Crystal record: CaPdIn5 (P4/mmm)

This crystal was modelled from CaPtIn5 (P4/mmm) by replacing Pt by Pd.

Method
The DFT code relaxed the cell in r2SCAN, with the DFT code's soft PAW datasets, plane waves to 500 eV, Gaussian smearing of 0.1 eV. A copy was also relaxed with PBEsol and the machine-learned potential PET-OMat-S.

Computing times, on virtual CPUs of a shared Intel Xeon server
Method | k-points | One run
r2SCAN | 9×9×6 | 1.7 min on 1 CPU
PBEsol | 9×9×6 | 60 s on 1 CPU
r2SCAN+SOC | 9×9×6 | 2.4 min on 2 CPUs
HSE06 | 7×7×5 | 74 s on 6 CPUs
PET-OMat-S | n/a | under 1 s on 1 CPU
One run is the wall time to compute the 7-atom cell from scratch, at fixed geometry with those k-points, plus any analysis of its bands, orbitals and charges, which differs between methods.

The resistivity is only the part that phonons cause in a perfect, ordered crystal, by the Boltzmann equation with harmonic phonons and no thermal expansion. In tests, half of 74 compounds measured 1.1 to 2 times r2SCAN's value, or 1.2 to 2.1 times PBEsol's, in part from their defects. A quarter measured more, carbides often several times as much, and a few about a third less than was computed. The mean over directions is the inverse of the mean conductivity, and is near a polycrystal's value. The density of states is a broadened average over interpolated bands, and can be 20% or more from the value at the Fermi level itself.

Structure
The crystal is tetragonal, P4/mmm (No. 123), with a = 4.721 Å, c = 7.464 Å. Its sites are Ca 1a (0, 0, 0); In 1c (1/2, 1/2, 0), 4i (0, 1/2, 0.298); Pd 1b (0, 0, 1/2).

Properties
Property | Method and value
Formation energy (eV/atom) | r2SCAN gives −0.461, PBEsol gives −0.410, PET-OMat-S gives −0.384
Volume per atom (Å³) | r2SCAN gives 23.76, PBEsol gives 23.15, PET-OMat-S gives 24.68
Resistivity from phonons at 300 K (mean over directions), in μΩ cm | r2SCAN gives 13.5, PBEsol gives 13.1
Bulk modulus (GPa) | PBEsol gives 59, PET-OMat-S gives 47
Density of states at E_F (states/eV per atom) | r2SCAN gives 0.34, PBEsol gives 0.36
Shear modulus (GPa) | PBEsol gives 27, PET-OMat-S gives 23

It has no band gap in r2SCAN. It has none in HSE06 either.

Stability
At 0 K, r2SCAN finds no imaginary vibration in a supercell of 126 atoms.